Relaxed structures: GeSiN2O

Biaxial strain was applied to GeSiN2O in the (100) plane. Positive strain is tensile. Indices refer to the conventional cell of the ordered crystal (Cm). The atoms and the rest of the lattice relaxed, so that the only stress is the imposed one.

GeSiN2O (Cm), -0.8% biaxial strain in the (100) plane, relaxed in PBE (GPAW) (doubtful):
{"group": "Cm", "cell": {"a": 5.709, "b": 9.126, "c": 5.01, "beta": 90.5}, "sites": [["Ge", "4b", 0.1489, 0.1778, 0.2753], ["N", "4b", 0.1117, 0.2257, 0.6323], ["N", "4b", 0.3598, 0.3019, 0.1118], ["O", "2a", 0.2695, 0, 0.217], ["O", "2a", 0.3033, 0.5, 0.6882], ["Si", "4b", 0.3432, 0.3266, 0.7706]]}

GeSiN2O (Cm), -1.6% biaxial strain in the (100) plane, relaxed in PBE (GPAW) (doubtful):
{"group": "Cm", "cell": {"a": 5.732, "b": 9.053, "c": 4.969, "beta": 90.48}, "sites": [["Ge", "4b", 0.1488, 0.1779, 0.2753], ["N", "4b", 0.1122, 0.2246, 0.6347], ["N", "4b", 0.3594, 0.3037, 0.1141], ["O", "2a", 0.2717, 0, 0.2134], ["O", "2a", 0.3009, 0.5, 0.6824], ["Si", "4b", 0.3432, 0.3266, 0.7707]]}

GeSiN2O (Cm), -2.4% biaxial strain in the (100) plane, relaxed in PBE (GPAW) (doubtful):
{"group": "Cm", "cell": {"a": 5.753, "b": 8.979, "c": 4.929, "beta": 90.45}, "sites": [["Ge", "4b", 0.1489, 0.1779, 0.2751], ["N", "4b", 0.113, 0.2231, 0.6374], ["N", "4b", 0.3591, 0.3057, 0.1166], ["O", "2a", 0.274, 0, 0.2089], ["O", "2a", 0.2976, 0.5, 0.6768], ["Si", "4b", 0.3432, 0.3267, 0.7708]]}

GeSiN2O (Cm), -2.4% biaxial strain in the (100) plane, other dimensions held, relaxed in PBE (GPAW) (doubtful):
{"group": "Cm", "cell": {"a": 5.686, "b": 8.979, "c": 4.929, "beta": 90.41}, "sites": [["Ge", "4b", 0.1512, 0.1767, 0.2751], ["N", "4b", 0.1142, 0.22, 0.6377], ["N", "4b", 0.3582, 0.3079, 0.117], ["O", "2a", 0.281, 0, 0.2072], ["O", "2a", 0.289, 0.5, 0.6763], ["Si", "4b", 0.3414, 0.3276, 0.7712]]}
